Relaxed structures: HgZnTe2

One point defect at a time was put into HgZnTe2: Zn vacancy; Zn interstitial. The perfect cell has 32 atoms. Its lattice was held, and the atoms relaxed.

A neutral Zn vacancy in HgZnTe2 (P-4m2), 32-atom cell, relaxed in PBEsol (VASP):
{"group": "I-42m", "cell": {"a": 12.555, "c": 12.628}, "sites": [["Hg", "16j", 0.0088, 0.2451, 0.2443], ["Te", "8i", 0.1171, 0.1171, 0.1009], ["Te", "8i", 0.1243, 0.1243, 0.6182], ["Te", "16j", 0.1256, 0.374, 0.8849], ["Zn", "2b", 0, 0, 0.5], ["Zn", "4c", 0, 0.5, 0], ["Zn", "8i", 0.2486, 0.2486, 0.0061]]}

A neutral Zn interstitial in HgZnTe2 (P-4m2), 32-atom cell, relaxed in PBEsol (VASP):
{"group": "Fmm2", "cell": {"a": 17.755, "b": 17.755, "c": 12.628}, "sites": [["Hg", "4a", 0, 0, 0.0089], ["Hg", "4a", 0, 0, 0.4919], ["Hg", "8b", 0.25, 0.25, 0.0005], ["Hg", "8c", 0, 0.2459, 0.994], ["Hg", "8d", 0.2467, 0, 0.5065], ["Te", "8c", 0, 0.1265, 0.1392], ["Te", "8c", 0, 0.1278, 0.6323], ["Te", "8d", 0.1267, 0, 0.362], ["Te", "8d", 0.1274, 0, 0.8677], ["Te", "16e", 0.1266, 0.2497, 0.3635], ["Te", "16e", 0.2496, 0.1265, 0.1372], ["Zn", "4a", 0, 0, 0.7494], ["Zn", "16e", 0.1253, 0.1252, 0.2506], ["Zn", "16e", 0.1265, 0.1265, 0.7502]]}
